Au5LaS4 (P-1)

Au5LaS4 was built from Au5BiS4 (P-1) by replacing Bi by As, then replacing As by La.

r2SCAN: meta-GGA DFT (VASP), gave the structure
G0W0@HSE06: many-body GW (VASP), at the r2SCAN geometry

Computing times, on virtual CPUs of a shared Intel Xeon server
Method | k-points | One run
r2SCAN (VASP) | 9×5×5 | not given
r2SCAN (GPAW) | 9×5×5 | 16 min on 8 CPUs
HSE06 (VASP) | 5×3×3 | not given
G0W0@HSE06 (VASP) | 4×2×2 | not given
evGW0@r2SCAN (VASP) | 4×2×2 | not given
One run is the wall time to compute the 10-atom cell from scratch, at fixed geometry with those k-points, plus any analysis of its bands, orbitals and charges, which differs between methods.

The cell's proportions changed by 38% as it relaxed. The G0W0@HSE06 k-mesh misses a band edge, which was reached by a step of 0.21 eV along the r2SCAN bands. The formation energy's elemental references include the S8 molecule.

The crystal is triclinic (P-1). Its primitive cell in JSON:
{"lattice_angstrom": [[4.5057, 0.0895, 0.2314], [-0.0063, 7.5844, 0.4597], [-0.7707, -2.2401, 6.6924]], "species": ["S", "S", "S", "S", "Au", "Au", "Au", "Au", "Au", "La"], "fractional": [[0.1875, 0.2505, 0.7709], [0.8125, 0.7495, 0.2291], [0.4937, 0.8217, 0.7574], [0.5063, 0.1783, 0.2426], [0.0, 0.5, 0.0], [0.1694, 0.7951, 0.4842], [0.8306, 0.2049, 0.5158], [0.4417, 0.5122, 0.7319], [0.5583, 0.4878, 0.2681], [0.0, 0.0, 0.0]]}

Property | r2SCAN | G0W0@HSE06
Band gap (eV) | 1.15 | 1.60
Formation energy (eV/atom) | −0.641 | n/a
Volume per atom (Å³) | 23.47 | n/a
Harmonic-mean electron mass (m_e) | 0.374 | n/a

In r2SCAN the gap is indirect; the valence edge is mainly Au d and S p. The self-consistent evGW0@r2SCAN in the program VASP gives a band gap of 1.46 eV. PBEsol in the program GPAW disagrees on the band gap, giving 0.65 eV.

At 0 K, the machine-learned potential PET-MAD-S 1.6 finds a vibration that is very soft or unstable.